Relaxed structures: Ru2Ni3Al5

Films of Ru2Ni3Al5 with (100) faces were cut to different thicknesses. Each has the bulk's composition, and bare surfaces. Indices refer to the conventional cell of the ordered crystal (Cmmm). On the cubic axes of the simpler crystal in which Ni and Ru aren't told apart, (100) is of the type {110}. The in-plane lattice was held at the bulk's, and all atoms relaxed.

The (100) surface of Ru2Ni3Al5 (Cmmm), 4.1 Å film, relaxed in r2SCAN:
20
Lattice="20.326 0 0 0 3.0083 0 0 0 15.0282" pbc="T T F"
Al 0 1.504 6.431
Ru 6.072 0 6.509
Ru 14.254 0 6.509
Al 3.987 1.504 6.466
Al 8.156 1.504 6.506
Al 12.17 1.504 6.506
Al 16.339 1.504 6.466
Ni 1.976 0 6.577
Ni 10.163 0 6.645
Ni 18.35 0 6.577
Ni 0 0 8.384
Ru 4.091 0 8.519
Ni 8.187 0 8.451
Ni 12.139 0 8.451
Ru 16.235 0 8.519
Al 2.007 1.504 8.522
Al 18.319 1.504 8.522
Al 6.176 1.504 8.562
Al 10.163 1.504 8.597
Al 14.15 1.504 8.562

The (100) surface of Ru2Ni3Al5 (Cmmm), 4.1 Å film, relaxed in PBEsol:
20
Lattice="20.3101 0 0 0 3.0012 0 0 0 15.0282" pbc="T T F"
Al 0 1.501 6.379
Al 3.956 1.501 6.376
Al 16.354 1.501 6.376
Ni 1.965 0 6.545
Ni 18.346 0 6.545
Al 8.142 1.501 6.535
Al 12.168 1.501 6.535
Ru 6.038 0 6.569
Ru 14.272 0 6.569
Ni 10.155 0 6.692
Ni 0 0 8.337
Ru 4.117 0 8.459
Ni 8.19 0 8.483
Ni 12.12 0 8.483
Ru 16.193 0 8.459
Al 2.013 1.501 8.493
Al 18.297 1.501 8.493
Al 10.155 1.501 8.649
Al 6.199 1.501 8.653
Al 14.111 1.501 8.653

The (100) surface of Ru2Ni3Al5 (Cmmm), 6.1 Å film, relaxed in r2SCAN:
30
Lattice="20.326 0 0 0 3.0083 0 0 0 17.0564" pbc="T T F"
Al 0 1.504 6.442
Ru 6.163 0 6.483
Ru 14.163 0 6.483
Al 4.068 1.504 6.459
Al 8.189 1.504 6.458
Al 12.137 1.504 6.458
Al 16.258 1.504 6.459
Ni 1.966 0 6.629
Ni 18.36 0 6.629
Ni 10.163 0 6.682
Ni 0 0 8.528
Ru 4.039 0 8.528
Ni 8.192 0 8.528
Ni 12.134 0 8.528
Ru 16.287 0 8.528
Al 2.013 1.504 8.528
Al 6.137 1.504 8.528
Al 10.163 1.504 8.528
Al 14.189 1.504 8.528
Al 18.313 1.504 8.528
Ni 1.966 0 10.427
Ni 10.163 0 10.374
Ni 18.36 0 10.427
Ru 6.163 0 10.573
Ru 14.163 0 10.573
Al 0 1.504 10.614
Al 4.068 1.504 10.597
Al 8.189 1.504 10.599
Al 12.137 1.504 10.599
Al 16.258 1.504 10.597

The (100) surface of Ru2Ni3Al5 (Cmmm), 6.1 Å film, relaxed in PBEsol:
30
Lattice="20.3101 0 0 0 3.0012 0 0 0 17.0564" pbc="T T F"
Al 0 1.501 6.432
Al 4.052 1.501 6.445
Al 8.178 1.501 6.441
Al 12.132 1.501 6.441
Al 16.258 1.501 6.445
Ru 6.146 0 6.492
Ru 14.164 0 6.492
Ni 1.965 0 6.635
Ni 18.345 0 6.635
Ni 10.155 0 6.683
Ni 0 0 8.528
Ru 4.039 0 8.528
Ni 8.189 0 8.528
Ni 12.121 0 8.528
Ru 16.271 0 8.528
Al 2.009 1.501 8.528
Al 6.141 1.501 8.528
Al 10.155 1.501 8.528
Al 14.169 1.501 8.528
Al 18.301 1.501 8.528
Ni 1.965 0 10.421
Ni 10.155 0 10.374
Ni 18.345 0 10.421
Ru 6.146 0 10.565
Ru 14.164 0 10.565
Al 0 1.501 10.625
Al 4.052 1.501 10.611
Al 8.178 1.501 10.616
Al 12.132 1.501 10.616
Al 16.258 1.501 10.611

The (100) surface of Ru2Ni3Al5 (Cmmm), 8.1 Å film, relaxed in r2SCAN:
40
Lattice="20.326 0 0 0 3.0083 0 0 0 19.0847" pbc="T T F"
Al 0 1.504 6.424
Ru 6.167 0 6.483
Ru 14.159 0 6.483
Al 4.063 1.504 6.455
Al 8.192 1.504 6.481
Al 12.134 1.504 6.481
Al 16.263 1.504 6.455
Ni 1.957 0 6.594
Ni 18.369 0 6.594
Ni 10.163 0 6.729
Ru 3.995 0 8.536
Ru 16.331 0 8.536
Al 1.997 1.504 8.498
Al 6.096 1.504 8.495
Al 14.23 1.504 8.495
Al 18.329 1.504 8.498
Ni 0 0 8.568
Ni 8.19 0 8.573
Ni 12.136 0 8.573
Al 10.163 1.504 8.578
Ni 1.973 0 10.512
Ru 6.168 0 10.549
Ni 10.163 0 10.517
Ru 14.157 0 10.549
Ni 18.353 0 10.512
Al 0 1.504 10.506
Al 4.067 1.504 10.59
Al 8.166 1.504 10.586
Al 12.16 1.504 10.586
Al 16.259 1.504 10.59
Ni 0 0 12.355
Ni 8.206 0 12.491
Ni 12.12 0 12.491
Ru 3.996 0 12.601
Ru 16.33 0 12.601
Al 1.971 1.504 12.604
Al 6.1 1.504 12.63
Al 14.226 1.504 12.63
Al 18.355 1.504 12.604
Al 10.163 1.504 12.66

The (100) surface of Ru2Ni3Al5 (Cmmm), 8.1 Å film, relaxed in PBEsol:
40
Lattice="20.3101 0 0 0 3.0012 0 0 0 19.0847" pbc="T T F"
Al 0 1.501 6.409
Al 4.05 1.501 6.427
Al 16.26 1.501 6.427
Ru 6.152 0 6.502
Ru 14.158 0 6.502
Al 8.182 1.501 6.458
Al 12.128 1.501 6.458
Ni 1.955 0 6.604
Ni 18.355 0 6.604
Ni 10.155 0 6.73
Ru 3.997 0 8.52
Ru 16.313 0 8.52
Al 1.995 1.501 8.506
Al 6.1 1.501 8.516
Al 14.21 1.501 8.516
Al 18.315 1.501 8.506
Ni 0 0 8.563
Ni 8.181 0 8.57
Ni 12.129 0 8.57
Al 10.155 1.501 8.579
Ni 1.974 0 10.515
Ni 10.155 0 10.522
Ni 18.336 0 10.515
Al 0 1.501 10.505
Ru 6.158 0 10.565
Ru 14.153 0 10.565
Al 4.055 1.501 10.569
Al 8.16 1.501 10.579
Al 12.15 1.501 10.579
Al 16.255 1.501 10.569
Ni 0 0 12.355
Ni 8.2 0 12.481
Ni 12.11 0 12.481
Ru 4.003 0 12.583
Ru 16.307 0 12.583
Al 1.973 1.501 12.627
Al 18.337 1.501 12.627
Al 6.105 1.501 12.657
Al 10.155 1.501 12.676
Al 14.205 1.501 12.657
